Crystal record: Sn3GeS4Se4 (P-3m1)

The starting structure is that of SnSe2 (P-3m1), with 1/4 of the Sn replaced by Ge and 1/2 of the Se replaced by S in one ordered arrangement.

The geometry is from r2SCAN+D3(BJ) (VASP, 500 eV cutoff) under symmetry constraints. Single-point runs followed with G0W0@PBE (VASP). Values from rev-vdW-DF2 (VASP) follow a separate relaxation.

Computing times, on virtual CPUs of a shared Intel Xeon server
Method | k-points | One run
r2SCAN+D3(BJ) (VASP) | 8×8×1 | not given
r2SCAN+D3(BJ) (GPAW) | 8×8×1 | 11 min on 8 CPUs
rev-vdW-DF2 (VASP) | 8×8×1 | not given
GLLB-SC (GPAW) | 8×8×1 | 2.1 min on 2 CPUs
HSE06@PBE (GPAW) | 5×5×1 | 1.7 min on 4 CPUs
G0W0@PBE (VASP) | 4×4×1 | not given
One run is the wall time to compute the 12-atom cell from scratch, at fixed geometry with those k-points, plus any analysis of its bands, orbitals and charges, which differs between methods.

The G0W0@PBE gap is rough, as its k-mesh is coarse. The formation energy's elemental references include the S8 molecule.

Method | Band gap (eV) | Formation energy (eV/atom) | Volume per atom (Å³) | Harmonic-mean electron mass (m_e)
r2SCAN+D3(BJ) | 0.42 | −0.400 | 23.69 | 0.611
G0W0@PBE | 0.90 | n/a | n/a | n/a
rev-vdW-DF2 | 0.19 | −0.335 | 23.71 | n/a

In r2SCAN+D3(BJ) the gap is indirect; the valence edge is mainly Se p; the conduction edge is mainly S p and Ge s. Local-orbital vdW-DF in the program SIESTA disagrees on the volume per atom, giving 26.90 Å³. The machine-learned potential PET-OMAD-S+D3(BJ) disagrees on the volume per atom, giving 21.49 Å³.

At 0 K, the machine-learned potential PET-OMAD-S+D3(BJ) finds no imaginary vibration in a supercell of 48 atoms.

The crystal is trigonal, P-3m1 (No. 164), with a = 3.686 Å, c = 24.164 Å. Its sites are S 2d (2/3, 1/3, 0.0539), 2d (1/3, 2/3, 0.1750); Ge 1a (0, 0, 0); Se 2d (1/3, 2/3, 0.4330), 2d (2/3, 1/3, 0.3022); Sn 2c (0, 0, 0.2354), 1b (0, 0, 1/2).